Relaxed structures: Ta5Al

In Ta5Al, every Ta atom was replaced by Zr, Mo or Hf. Each began in the structure of Ta5Al, and the atoms and the lattice relaxed within its symmetry.

Ta5Al (Cmmm), relaxed in r2SCAN-L (VASP):
{"group": "Cmmm", "cell": {"a": 4.52, "b": 13.623, "c": 3.461}, "sites": [["Al", "2c", 0, 0.5, 0.5], ["Ta", "2a", 0, 0, 0], ["Ta", "4i", 0, 0.3323, 0], ["Ta", "4j", 0, 0.1615, 0.5]]}

Ta5Al (Cmmm), relaxed in HISS (our DFT code):
{"group": "Cmmm", "cell": {"a": 4.521, "b": 13.618, "c": 3.443}, "sites": [["Al", "2c", 0, 0.5, 0.5], ["Ta", "2a", 0, 0, 0], ["Ta", "4i", 0, 0.3317, 0], ["Ta", "4j", 0, 0.1611, 0.5]]}

Zr5Al (Cmmm), relaxed in PBEsol (our DFT code):
{"group": "Cmmm", "cell": {"a": 4.363, "b": 13.302, "c": 4.348}, "sites": [["Al", "2c", 0, 0.5, 0.5], ["Zr", "2a", 0, 0, 0], ["Zr", "4i", 0, 0.3373, 0], ["Zr", "4j", 0, 0.1617, 0.5]]}

Zr5Al (Cmmm), relaxed in r2SCAN-L (VASP):
{"group": "Cmmm", "cell": {"a": 4.421, "b": 13.433, "c": 4.412}, "sites": [["Al", "2c", 0, 0.5, 0.5], ["Zr", "2a", 0, 0, 0], ["Zr", "4i", 0, 0.3373, 0], ["Zr", "4j", 0, 0.1614, 0.5]]}

Zr5Al (Cmmm), relaxed in HSE06 (our DFT code):
{"group": "Cmmm", "cell": {"a": 4.426, "b": 13.393, "c": 4.412}, "sites": [["Al", "2c", 0, 0.5, 0.5], ["Zr", "2a", 0, 0, 0], ["Zr", "4i", 0, 0.3369, 0], ["Zr", "4j", 0, 0.1619, 0.5]]}

Mo5Al (Cmmm), relaxed in r2SCAN-L (VASP):
{"group": "Cmmm", "cell": {"a": 4.408, "b": 13.221, "c": 3.205}, "sites": [["Al", "2c", 0, 0.5, 0.5], ["Mo", "2a", 0, 0, 0], ["Mo", "4i", 0, 0.3304, 0], ["Mo", "4j", 0, 0.1626, 0.5]]}

Mo5Al (Cmmm), relaxed in HSE06 (our DFT code):
{"group": "Cmmm", "cell": {"a": 4.367, "b": 13.111, "c": 3.188}, "sites": [["Al", "2c", 0, 0.5, 0.5], ["Mo", "2a", 0, 0, 0], ["Mo", "4i", 0, 0.3302, 0], ["Mo", "4j", 0, 0.1625, 0.5]]}

Hf5Al (Cmmm), relaxed in PBEsol (our DFT code):
{"group": "Cmmm", "cell": {"a": 4.333, "b": 13.083, "c": 4.315}, "sites": [["Al", "2c", 0, 0.5, 0.5], ["Hf", "2a", 0, 0, 0], ["Hf", "4i", 0, 0.3364, 0], ["Hf", "4j", 0, 0.1637, 0.5]]}

Hf5Al (Cmmm), relaxed in r2SCAN-L (VASP):
{"group": "Cmmm", "cell": {"a": 4.376, "b": 13.2, "c": 4.358}, "sites": [["Al", "2c", 0, 0.5, 0.5], ["Hf", "2a", 0, 0, 0], ["Hf", "4i", 0, 0.3362, 0], ["Hf", "4j", 0, 0.1639, 0.5]]}

Hf5Al (Cmmm), relaxed in HISS (our DFT code):
{"group": "Cmmm", "cell": {"a": 4.407, "b": 13.353, "c": 4.378}, "sites": [["Al", "2c", 0, 0.5, 0.5], ["Hf", "2a", 0, 0, 0], ["Hf", "4i", 0, 0.3354, 0], ["Hf", "4j", 0, 0.1656, 0.5]]}

Hf5Al (Cmmm), relaxed in HSE06 (our DFT code):
{"group": "Cmmm", "cell": {"a": 4.401, "b": 13.315, "c": 4.38}, "sites": [["Al", "2c", 0, 0.5, 0.5], ["Hf", "2a", 0, 0, 0], ["Hf", "4i", 0, 0.3358, 0], ["Hf", "4j", 0, 0.165, 0.5]]}

Mo5Al (Cmmm), held on the lattice of Ta5Al, relaxed in r2SCAN (our DFT code):
{"group": "Cmmm", "cell": {"a": 4.52, "b": 13.616, "c": 3.439}, "sites": [["Al", "2c", 0, 0.5, 0.5], ["Mo", "2a", 0, 0, 0], ["Mo", "4i", 0, 0.3291, 0], ["Mo", "4j", 0, 0.1624, 0.5]]}

Mo5Al (Cmmm), held on the lattice of Ta5Al, relaxed in PBEsol (our DFT code):
{"group": "Cmmm", "cell": {"a": 4.495, "b": 13.535, "c": 3.413}, "sites": [["Al", "2c", 0, 0.5, 0.5], ["Mo", "2a", 0, 0, 0], ["Mo", "4i", 0, 0.3286, 0], ["Mo", "4j", 0, 0.1627, 0.5]]}

Mo5Al (Cmmm), held on the lattice of Ta5Al, relaxed in r2SCAN-L (VASP):
{"group": "Cmmm", "cell": {"a": 4.52, "b": 13.623, "c": 3.461}, "sites": [["Al", "2c", 0, 0.5, 0.5], ["Mo", "2a", 0, 0, 0], ["Mo", "4i", 0, 0.3296, 0], ["Mo", "4j", 0, 0.1623, 0.5]]}

Mo5Al (Cmmm), held on the lattice of Ta5Al, relaxed in HSE06 (our DFT code):
{"group": "Cmmm", "cell": {"a": 4.529, "b": 13.64, "c": 3.437}, "sites": [["Al", "2c", 0, 0.5, 0.5], ["Mo", "2a", 0, 0, 0], ["Mo", "4i", 0, 0.3288, 0], ["Mo", "4j", 0, 0.1628, 0.5]]}
